Relaxed structures: TiNbCu2

Films of TiNbCu2 with (100) faces were cut to different thicknesses. Each has the bulk's composition, and bare surfaces. Indices refer to the conventional cell of the ordered crystal (P2/m). The in-plane lattice was held at the bulk's, and all atoms relaxed.

The (100) surface of TiNbCu2 (P2/m), 4.8 Å film, relaxed in PBEsol (Quantum ESPRESSO):
8
Lattice="2.6539 0 0 0 8.843 0 0 0 16.0984" pbc="T T F"
Nb 1.327 5.339 6.468
Cu 0 7.601 6.867
Ti 1.327 1.035 7.012
Cu 0 3.248 7.379
Cu 0 5.602 8.719
Ti 1.327 7.815 9.087
Cu 0 1.249 9.232
Nb 1.327 3.511 9.63

The (100) surface of TiNbCu2 (P2/m), 9.6 Å film, relaxed in PBEsol (Quantum ESPRESSO):
16
Lattice="2.6539 0 0 0 8.843 0 0 0 20.8887" pbc="T T F"
Nb 1.327 5.506 6.592
Ti 1.327 1.095 6.696
Cu 0 3.283 7.239
Cu 0 7.739 7.258
Cu 0 5.57 8.831
Cu 0 1.071 8.882
Ti 1.327 7.749 9.534
Nb 1.327 3.312 9.586
Nb 1.327 5.545 11.303
Ti 1.327 1.108 11.355
Cu 0 7.787 12.007
Cu 0 3.288 12.058
Cu 0 1.118 13.631
Cu 0 5.574 13.65
Ti 1.327 7.763 14.193
Nb 1.327 3.351 14.297

The (100) surface of TiNbCu2 (P2/m), 14.4 Å film, relaxed in PBEsol (Quantum ESPRESSO):
24
Lattice="2.6539 0 0 0 8.843 0 0 0 25.679" pbc="T T F"
Nb 1.327 5.513 6.581
Ti 1.327 1.093 6.708
Cu 0 3.289 7.233
Cu 0 7.741 7.266
Cu 0 5.581 8.818
Cu 0 1.078 8.889
Nb 1.327 3.321 9.585
Ti 1.327 7.758 9.552
Nb 1.327 5.546 11.292
Ti 1.327 1.113 11.373
Cu 0 7.782 12.047
Cu 0 3.298 12.067
Cu 0 1.082 13.632
Cu 0 5.567 13.612
Ti 1.327 7.751 14.306
Nb 1.327 3.318 14.387
Ti 1.327 1.106 16.127
Nb 1.327 5.543 16.094
Cu 0 7.787 16.79
Cu 0 3.284 16.861
Cu 0 1.124 18.413
Cu 0 5.575 18.446
Ti 1.327 7.771 18.971
Nb 1.327 3.351 19.098
